Relaxed structures: CsIO3

In CsIO3, one O atom in 27 was replaced by N or P. All runs used one cell of 45 atoms, in which the atoms and the lattice relaxed.

N substituting for O in CsIO3 (R3m), 1 in 27, spin-polarized, relaxed in r2SCAN:
45
Lattice="3.3251 -5.7465 8.1131 -6.6545 0.0141 8.1244 -3.312 -5.7519 -8.122" pbc="T T T"
Cs -3.323 -5.752 -5.666
N -1.886 -6.569 -2.608
O -4.785 -6.499 -2.582
O -3.39 -4.104 -2.58
I -3.361 -5.725 -1.735
O -1.909 -10.386 0.128
O -3.293 -7.972 0.113
O -8.043 -4.628 0.146
O -5.258 -4.628 0.142
O -1.384 -4.64 0.137
O 0.006 -2.228 0.133
I -3.306 -9.577 0.959
I -6.649 -3.826 0.985
I 0.009 -3.835 0.974
Cs -3.314 -5.743 2.462
O -5.237 -8.46 2.78
O -1.386 -8.468 2.824
O -6.64 -6.053 2.842
O 0.015 -6.067 2.827
O -4.706 -2.715 2.834
O -1.923 -2.703 2.841
I -6.615 -7.671 3.664
I 0.005 -7.672 3.672
I -3.32 -1.904 3.678
Cs -3.327 -9.569 5.165
Cs -0.006 -3.854 5.167
Cs -6.629 -3.804 5.179
O -6.637 -9.881 5.542
O 1.934 -6.552 5.537
O -4.71 -6.547 5.546
O -1.928 -6.546 5.539
O -3.321 -4.135 5.541
O -5.263 -0.793 5.546
I -3.318 -5.741 6.383
Cs -6.624 -7.66 7.888
Cs 0.002 -7.66 7.878
Cs -3.328 -1.908 7.882
O -1.381 -4.628 8.232
O -3.328 -7.965 8.257
O -5.256 -4.625 8.254
Cs -3.319 -5.739 10.582
O -0.002 -6.047 10.944
O -5.259 -8.468 10.957
O -4.71 -2.712 10.958
I -3.328 -5.737 14.502

N substituting for O in CsIO3 (R3m), 1 in 27, spin-polarized, relaxed in PBEsol:
45
Lattice="3.2655 -5.6449 8.0004 -6.5358 0.0125 8.0108 -3.2544 -5.6506 -8.0087" pbc="T T T"
Cs -3.264 -5.649 -5.568
N -1.817 -6.475 -2.586
O -4.734 -6.409 -2.569
O -3.33 -3.989 -2.566
I -3.293 -5.629 -1.717
O -1.845 -10.223 0.116
O -3.239 -7.795 0.098
O -7.932 -4.567 0.132
O -5.127 -4.57 0.131
O -1.39 -4.578 0.121
O 0.006 -2.148 0.124
I -3.25 -9.409 0.96
I -6.528 -3.76 0.983
I 0.009 -3.767 0.976
Cs -3.256 -5.643 2.444
O -5.116 -8.328 2.734
O -1.399 -8.338 2.771
O -6.528 -5.905 2.801
O 0.011 -5.921 2.784
O -4.658 -2.686 2.791
O -1.857 -2.677 2.788
I -6.5 -7.535 3.636
I 0.003 -7.541 3.634
I -3.259 -1.87 3.642
Cs -3.27 -9.401 5.11
Cs -0.004 -3.783 5.113
Cs -6.514 -3.74 5.125
O -6.521 -9.67 5.456
O -4.66 -6.45 5.459
O -1.86 -6.451 5.451
O 1.865 -6.458 5.452
O -3.261 -4.022 5.456
O -5.134 -0.8 5.461
I -3.257 -5.64 6.308
Cs -6.515 -7.522 7.786
Cs 0.002 -7.528 7.785
Cs -3.266 -1.875 7.791
O -3.266 -7.787 8.131
O -5.126 -4.563 8.133
O -1.394 -4.568 8.11
Cs -3.261 -5.639 10.454
O -5.133 -8.338 10.789
O -0.004 -5.902 10.78
O -4.665 -2.68 10.806
I -3.269 -5.638 14.316

P substituting for O in CsIO3 (R3m), 1 in 27, spin-polarized, relaxed in r2SCAN:
45
Lattice="3.3638 -5.7122 8.1558 -6.8023 0.1355 8.277 -3.2869 -5.8487 -8.2782" pbc="T T T"
Cs -3.363 -5.817 -5.875
P -1.697 -6.672 -2.771
O -5.034 -6.427 -2.567
O -3.515 -4.061 -2.553
I -3.574 -5.698 -1.715
O -1.912 -10.413 -0.006
O -3.274 -7.983 -0.015
O 0.042 -2.221 0.116
O -8.14 -4.594 0.189
O -5.349 -4.571 0.186
O -1.441 -4.578 0.21
I -3.302 -9.591 0.827
I -6.746 -3.806 1.042
I 0.027 -3.832 0.956
Cs -3.319 -5.723 2.447
O -5.153 -8.479 2.666
O -6.646 -6.112 2.724
O -1.348 -8.515 2.818
O 0.06 -6.123 2.834
O -4.734 -2.662 2.874
O -1.943 -2.618 2.928
I -6.59 -7.747 3.51
I 0.03 -7.723 3.69
I -3.365 -1.831 3.731
Cs -3.393 -9.525 5.159
Cs -0.066 -3.971 5.156
Cs -6.624 -3.598 5.283
O -6.735 -9.798 5.546
O -4.776 -6.528 5.584
O -1.991 -6.516 5.598
O 1.967 -6.511 5.561
O -3.393 -4.105 5.588
O -5.416 -0.644 5.659
I -3.393 -5.715 6.424
Cs -0.006 -7.618 7.945
Cs -3.463 -1.839 7.957
Cs -6.616 -7.612 8.152
O -5.452 -4.55 8.331
O -1.411 -4.542 8.27
O -3.401 -7.89 8.395
Cs -3.379 -5.684 10.664
O -4.644 -2.747 10.914
O -0.02 -5.945 11.032
O -5.365 -8.408 11.167
I -3.442 -5.556 14.662

P substituting for O in CsIO3 (R3m), 1 in 27, spin-polarized, relaxed in PBEsol:
45
Lattice="3.3106 -5.5764 8.0363 -6.6908 0.1518 8.1677 -3.2381 -5.7534 -8.1862" pbc="T T T"
Cs -3.296 -5.724 -5.77
P -1.606 -6.568 -2.732
O -4.97 -6.364 -2.589
O -3.434 -3.972 -2.571
I -3.517 -5.615 -1.705
O -3.219 -7.78 -0.058
O -1.849 -10.227 -0.027
O 0.042 -2.127 0.099
O -8.043 -4.525 0.163
O -5.234 -4.513 0.155
O -1.438 -4.507 0.178
I -3.253 -9.398 0.806
I 0.031 -3.753 0.944
I -6.637 -3.736 1.024
Cs -3.264 -5.601 2.415
O -5.059 -8.314 2.586
O -6.561 -5.925 2.69
O -1.362 -8.349 2.751
O 0.053 -5.942 2.782
O -4.697 -2.619 2.821
O -1.887 -2.578 2.867
I -6.5 -7.585 3.465
I 0.026 -7.56 3.639
I -3.314 -1.786 3.689
Cs -3.341 -9.326 5.072
Cs -0.064 -3.854 5.088
Cs -6.529 -3.522 5.216
O -6.632 -9.543 5.433
O -4.729 -6.403 5.485
O -1.925 -6.39 5.498
O 1.896 -6.384 5.473
O -3.338 -3.963 5.494
O -5.304 -0.636 5.577
I -3.336 -5.587 6.337
Cs -0.003 -7.453 7.832
Cs -3.411 -1.786 7.863
Cs -6.509 -7.439 8.052
O -1.417 -4.451 8.143
O -3.34 -7.674 8.243
O -5.32 -4.451 8.203
Cs -3.327 -5.548 10.523
O -4.62 -2.676 10.765
O -0.025 -5.75 10.862
O -5.247 -8.223 10.987
I -3.391 -5.408 14.473
